Crystal record: CrFeNi2 (P4mm)

CrFeNi2 was derived from MnFeNi2 (Cmm2; itself made from Fe by substitution) by replacing Mn by Cr.

How was it computed?
VASP relaxed the cell in PBE, with PBE PAW potentials (Cr_pv, Fe, Ni), a 500 eV cutoff, Gaussian smearing of 0.1 eV. A copy was also relaxed with the machine-learned potential MACE-MPA-0, r2SCAN (VASP) and PBEsol (GPAW).

Computing times, on virtual CPUs of a shared server
Method | k-points | One run
PBE (VASP) | 16×16×6 | not given
PBEsol (GPAW) | 16×16×6 | 2.5 min on 8 CPUs
r2SCAN (VASP) | 16×16×6 | not given
MACE-MPA-0 | n/a | under 1 s on 1 CPU
One run is the wall time to compute the 4-atom cell from scratch, at fixed geometry with those k-points, plus any analysis of its bands, orbitals and charges, which differs between methods.

The density of states is a broadened average over interpolated bands, and can be 20% or more from the value at the Fermi level itself. The Fermi velocity is from interpolated bands, which at times puts it 10 to 20% too low. Bulk CrFeNi2 was computed with parallel spins. At its relaxed geometry under PBE, the lower of two antiparallel starts ends within 15 meV per magnetic atom, so the true order is left open.

What does the calculation predict?
Property | PBE | MACE-MPA-0 | r2SCAN | PBEsol
Formation energy (eV/atom) | 0.028 | 0.034 | n/a | n/a
Spin moment per atom (μB) | 0.69 | n/a | 0.87 | 0.62
Volume per atom (Å³) | 11.11 | 11.28 | n/a | 10.66
Bulk modulus (GPa) | n/a | 188 | n/a | n/a
Density of states at E_F (states/eV per atom) | 1.04 | n/a | 0.79 | 1.07
Mean Fermi velocity (10⁵ m/s) | 2.8 | n/a | 3.2 | 2.8

It has no band gap in PBE, and the states at the Fermi level are mainly Ni d, Cr d and Fe d.

What is known of its stability?
At 0 K, MACE-MPA-0 finds no imaginary vibration in a supercell of 64 atoms. In PBE it is unstable against its elements.

Where are the atoms?
data_CrFeNi2
_symmetry_space_group_name_H-M 'P4mm'
_symmetry_Int_Tables_number 99
_cell_length_a 2.464
_cell_length_b 2.464
_cell_length_c 7.317
_cell_angle_alpha 90
_cell_angle_beta 90
_cell_angle_gamma 90
loop_
_atom_site_label
_atom_site_fract_x
_atom_site_fract_y
_atom_site_fract_z
Cr1 0.5 0.5 0.7566
Fe1 0 0 0.4935
Ni1 0 0 0.9997
Ni2 0.5 0.5 0.2501